Relaxed structures: SnGe2SeTe2

Films of SnGe2SeTe2 with (010) faces were cut to different thicknesses. Each has the bulk's composition, and bare surfaces. Indices refer to the conventional cell of the ordered crystal (Cm). On the tetragonal axes of the simpler crystal in which Ge and Se aren't told apart, (010) is of the type {100}. The in-plane lattice was held at the bulk's, and all atoms relaxed.

SnGe2SeTe2 (Cm), relaxed in PBEsol (GPAW):
{"group": "Cm", "cell": {"a": 18.281, "b": 4.169, "c": 4.231, "beta": 102.32}, "sites": [["Ge", "2a", 0.1715, 0.5, 0.6696], ["Ge", "2a", 0.4974, 0.5, 0.9996], ["Se", "2a", 0.3233, 0.5, 0.7874], ["Sn", "2a", 0.3313, 0, 0.3329], ["Te", "2a", 0.0002, 0.5, 0.4548], ["Te", "2a", 0.1553, 0, 0.1087]]}

The (010) surface of SnGe2SeTe2 (Cm), 4.2 Å film, relaxed in PBEsol (GPAW):
12
Lattice="17.8634 0.0029 0 -0.0781 4.2303 0 0 0 15.0845" pbc="T T F"
Te 6.182 2.026 6.329
Te 17.712 2.031 6.291
Sn 2.992 2.026 6.417
Se 11.963 2.027 6.909
Ge 9.052 2.033 6.995
Ge 14.773 2.025 6.964
Ge 0.081 4.146 8.089
Ge 5.802 4.139 8.12
Se 2.992 4.141 8.175
Sn 11.884 4.142 8.667
Te 8.741 4.145 8.793
Te 15.074 4.143 8.756

The (010) surface of SnGe2SeTe2 (Cm), 6.3 Å film, relaxed in PBEsol (GPAW):
18
Lattice="17.8634 0.0029 0 -0.0781 4.2303 0 0 0 17.169" pbc="T T F"
Te 0.035 2.039 6.541
Te 6.231 1.995 6.541
Ge 8.798 2.028 6.643
Se 12.194 1.996 6.606
Sn 2.786 2.074 6.619
Ge 14.573 2.029 6.65
Ge 5.978 4.127 8.584
Te 8.865 4.146 8.584
Sn 11.974 4.114 8.584
Te 15.016 4.145 8.584
Ge 0.113 4.15 8.584
Se 3.013 4.182 8.584
Ge 8.798 2.028 10.526
Ge 14.573 2.029 10.519
Sn 2.786 2.074 10.55
Te 0.035 2.039 10.628
Te 6.231 1.995 10.628
Se 12.194 1.996 10.563

The (010) surface of SnGe2SeTe2 (Cm), 8.3 Å film, relaxed in PBEsol (GPAW):
24
Lattice="17.8634 0.0029 0 -0.0781 4.2303 0 0 0 19.2534" pbc="T T F"
Te 6.213 2.022 6.336
Te 17.779 2.034 6.291
Sn 2.931 2.027 6.564
Se 12.048 2.021 6.684
Ge 14.673 2.023 6.825
Ge 8.975 2.04 6.863
Ge 0.018 4.145 8.129
Ge 5.85 4.141 8.172
Se 3.036 4.141 8.352
Sn 11.882 4.139 8.477
Te 15.038 4.137 8.641
Te 8.803 4.155 8.694
Te 6.146 2.02 10.613
Te 17.774 2.041 10.559
Sn 2.989 2.022 10.776
Se 12.006 2.027 10.901
Ge 8.989 2.031 11.124
Ge 14.821 2.028 11.081
Ge 5.703 4.137 12.428
Ge 0.004 4.154 12.391
Se 3.077 4.135 12.57
Sn 11.824 4.144 12.689
Te 15.106 4.138 12.917
Te 8.808 4.148 12.962
